BaTa7O9 (P4/mmm)

BaTa7O9 was built from BaNb7O9 (P4/mmm) by replacing Nb by Ta.

How was it computed?
We optimised the atoms and lattice with plane-wave r2SCAN in our DFT code, keeping the symmetry. For comparison we relaxed it with the hybrid HSE06 (our DFT code), PBEsol (our DFT code) and the machine-learned potential PET-OMAD-S.

Computing times, on virtual CPUs of a shared AMD EPYC server
Method | k-points | One run
r2SCAN (our DFT code) | 8×8×3 | 72 s on 1 CPU
r2SCAN (VASP) | 8×8×3 | not given
PBEsol (our DFT code) | 8×8×3 | 50 s on 1 CPU
r2SCAN (our DFT code, second run) | 8×8×3 | 44 s on 1 CPU
HSE06 (our DFT code) | 8×8×3 | 43 s on 8 CPUs
PET-OMAD-S | n/a | under 1 s on 1 CPU
One run is the wall time to compute the 17-atom cell from scratch, at fixed geometry with those k-points, plus any analysis of its bands, orbitals and charges, which differs between methods.

HSE06 tends to make a metal's bands too wide and its moments too large, so a GGA is often nearer to measurement. The density of states is a broadened average over interpolated bands, and can be 20% or more from the value at the Fermi level itself.

What does the calculation predict?
Property | r2SCAN | HSE06 | PBEsol | PET-OMAD-S
Formation energy (eV/atom) | −2.497 | −2.371 | −2.374 | n/a
Volume per atom (Å³) | 12.82 | 12.75 | 12.65 | 12.62
Bulk modulus (GPa) | n/a | n/a | n/a | 224
Density of states within 0.4 eV of E_F (states/eV per atom) | 0.19 | 0.14 | 0.22 | n/a
Highest phonon at Γ (cm⁻¹) | n/a | n/a | 582 | 579

It has no band gap in r2SCAN, and the states at the Fermi level are mainly Ta d. It has none in HSE06 either.

What is known of its stability?
At 0 K, PBEsol finds no imaginary vibration at the zone centre.

Where are the atoms?
The crystal is tetragonal (P4/mmm). Its primitive cell in extended XYZ format, in Å:
17
Lattice="4.1914 0 0 0 4.1914 0 0 0 12.4027" pbc="T T T"
O 2.096 2.096 0
O 0 2.096 6.201
O 2.096 0 6.201
O 0 0 4.165
O 0 0 8.238
O 0 2.096 1.975
O 0 2.096 10.427
O 2.096 0 1.975
O 2.096 0 10.427
Ta 2.096 2.096 6.201
Ta 2.096 2.096 2.104
Ta 2.096 2.096 10.299
Ta 0 2.096 4.074
Ta 0 2.096 8.329
Ta 2.096 0 4.074
Ta 2.096 0 8.329
Ba 0 0 0